Relaxed structures: Sb3O7F

Biaxial strain was applied to Sb3O7F in the (010) plane. Positive strain is tensile. Indices refer to the conventional cell of the ordered crystal (Cmmm). The atoms and the rest of the lattice relaxed, so that the only stress is the imposed one.

Sb3O7F (Cmmm), -1% biaxial strain in the (010) plane, relaxed in PBE (VASP):
{"group": "Cmmm", "cell": {"a": 6.442, "b": 11.02, "c": 3.794}, "sites": [["F", "2b", 0, 0.5, 0], ["O", "2d", 0, 0, 0.5], ["O", "4j", 0, 0.3243, 0.5], ["O", "8p", 0.1898, 0.1472, 0], ["Sb", "2a", 0, 0, 0], ["Sb", "4i", 0, 0.3043, 0]]}

Sb3O7F (Cmmm), +1% biaxial strain in the (010) plane, relaxed in PBE (VASP):
{"group": "Cmmm", "cell": {"a": 6.572, "b": 10.946, "c": 3.871}, "sites": [["F", "2b", 0, 0.5, 0], ["O", "2d", 0, 0, 0.5], ["O", "4j", 0, 0.3221, 0.5], ["O", "8p", 0.1898, 0.1469, 0], ["Sb", "2a", 0, 0, 0], ["Sb", "4i", 0, 0.3041, 0]]}

Sb3O7F (Cmmm), +2% biaxial strain in the (010) plane, relaxed in PBE (VASP):
{"group": "Cmmm", "cell": {"a": 6.637, "b": 10.917, "c": 3.909}, "sites": [["F", "2b", 0, 0.5, 0], ["O", "2d", 0, 0, 0.5], ["O", "4j", 0, 0.3211, 0.5], ["O", "8p", 0.1896, 0.1467, 0], ["Sb", "2a", 0, 0, 0], ["Sb", "4i", 0, 0.304, 0]]}

Sb3O7F (Cmmm), +2% biaxial strain in the (010) plane, other dimensions held, relaxed in PBE (VASP):
{"group": "Cmmm", "cell": {"a": 6.637, "b": 10.983, "c": 3.909}, "sites": [["F", "2b", 0, 0.5, 0], ["O", "2d", 0, 0, 0.5], ["O", "4j", 0, 0.3209, 0.5], ["O", "8p", 0.1894, 0.1468, 0], ["Sb", "2a", 0, 0, 0], ["Sb", "4i", 0, 0.3041, 0]]}
